Computed properties of ZnSnPAs (Cc)

The starting structure is that of ZnSnP2 (I-42d), with 1/2 of the P replaced by As in one ordered arrangement.

PBE: plane-wave DFT (GPAW), gave the structure
HSE03: hybrid DFT (VASP), at the PBE geometry
PET-OMAD-S: machine-learned potential, relaxed for itself
GLLB-SC: DFT with a model potential (GPAW), at the PBE geometry

Computing times, on virtual CPUs of a shared server
Method | k-points | One run
PBE (GPAW) | 5×5×5 | 6.2 min on 4 CPUs
GLLB-SC (GPAW) | 5×5×5 | 7.3 min on 2 CPUs
HSE03 (VASP) | 3×3×3 | not given
PET-OMAD-S | n/a | under 1 s on 1 CPU
One run is the wall time to compute the 8-atom cell from scratch, at fixed geometry with those k-points, plus any analysis of its bands, orbitals and charges, which differs between methods.

The formation energy's elemental references include orthorhombic P.

The crystal is monoclinic, Cc (No. 9), with a = 8.225 Å, b = 8.227 Å, c = 7.130 Å, β = 125.2°. Its sites are P 4a (0.262, 0.134, 0.750); Zn 4a (0.118, 0.364, 0.500); As 4a (0.239, 0.389, 0.250); Sn 4a (0.131, 0.122, 0.000). Zn has 2 As at 2.50 and 2 P at 2.39 to 2.40 Å; Sn has 2 As at 2.64 and 2 P at 2.56 Å.

At 0 K, PBE finds no imaginary vibration at the zone centre.

Property | Method and value
Band gap (eV) | PBE gives 0.21, HSE03 gives 0.81, GLLB-SC gives 0.64
Formation energy (eV/atom) | PBE gives −0.202, PET-OMAD-S gives −0.164
Volume per atom (Å³) | PBE gives 24.65, PET-OMAD-S gives 23.59
Bulk modulus (GPa) | PBE gives 59, PET-OMAD-S gives 64
Harmonic-mean electron mass (m_e) | GLLB-SC gives 0.041
Harmonic-mean hole mass (m_e) | GLLB-SC gives 0.12
Shear modulus (GPa) | PBE gives 35, PET-OMAD-S gives 32
Debye temperature from elasticity (K) | PBE gives 303, PET-OMAD-S gives 290

The PBE gap is so narrow that the bands may be crossed or inverted.

A sample of this composition has been made, with a cell that fits I-42d (Ramirez et al., 2024).